ScHfIn4 (F-43m)

This crystal was built from ScHfAl4 (F-43m) by replacing Al by In.

Method
The geometry is from r2SCAN (VASP, 450 eV cutoff) under symmetry constraints. Values from PBEsol (VASP) follow a separate relaxation.

Computing times, on virtual CPUs of a shared AMD EPYC server
Method | k-points | One run
r2SCAN (VASP) | 10×10×10 | not given
PBEsol (VASP) | 10×10×10 | not given
LAK (VASP) | 10×10×10 | not given
HSE06 (our DFT code) | 8×8×8 | 43 s on 8 CPUs
HISS+SOC (our DFT code) | 8×8×8 | 3.8 min on 16 CPUs
RPA@r2SCAN (VASP) | n/a | not given
One run is the wall time to compute the 6-atom cell from scratch, at fixed geometry with those k-points, plus any analysis of its bands, orbitals and charges, which differs between methods. The RPA's time for a cell covers about twenty starts of its program, on the primitive cell and several k-meshes, which count as one run.

A machine-learned potential finds that this structure, once disturbed, distorts and gains at least 170 meV per atom. Optical values are for the mean permittivity over polarisations, from direct transitions, broadened by 0.1 eV or more, and lack excitons, local fields and phonons. They have a k-mesh of their own (16×16×16), which can leave them a few per cent off. Free electrons have Gaussian fillings of 0.2 eV here, and an assumed damping of 0.1 eV. In tests on known metals, the reflectance of orange or red light was typically 5 points off, but up to 30 in coloured ones such as copper and gold. In tests on known crystals, the index and extinction at 193 nm were typically 0.1 off, and at times 0.6.

Structure
data_ScHfIn4
_symmetry_space_group_name_H-M 'F-43m'
_symmetry_Int_Tables_number 216
_cell_length_a 8.142
_cell_length_b 8.142
_cell_length_c 8.142
_cell_angle_alpha 90
_cell_angle_beta 90
_cell_angle_gamma 90
loop_
_atom_site_label
_atom_site_fract_x
_atom_site_fract_y
_atom_site_fract_z
In1 0.1249 0.1249 0.6249
Sc1 0 0 0
Hf1 0.25 0.25 0.25

Stability
At 0 K, PBEsol finds it unstable, with imaginary vibration at the zone centre (down to 52i cm⁻¹). The RPA's numerical error is about 5 meV per atom in a crystal with a clear gap and 15 in one without, or at times three times that, so it doesn't resolve smaller differences. In RPA@r2SCAN (VASP), at the r2SCAN geometry, this crystal's formation energy from the elements is −0.024 eV/atom.

Properties
Property | r2SCAN | PBEsol
Formation energy (eV/atom) | −0.091 | −0.059
Volume per atom (Å³) | 22.49 | 21.98
Reflectance at 589 nm (%) | 63.9 | 65.1
Refractive index at 589 nm | 4.03 | 3.76
Extinction coefficient at 193 nm | 2.49 | 2.40
Bulk modulus (GPa) | n/a | 83

It has no band gap in r2SCAN, and the states at the Fermi level are mainly Hf d and Sc d. It has none in HSE06 or HISS+SOC either.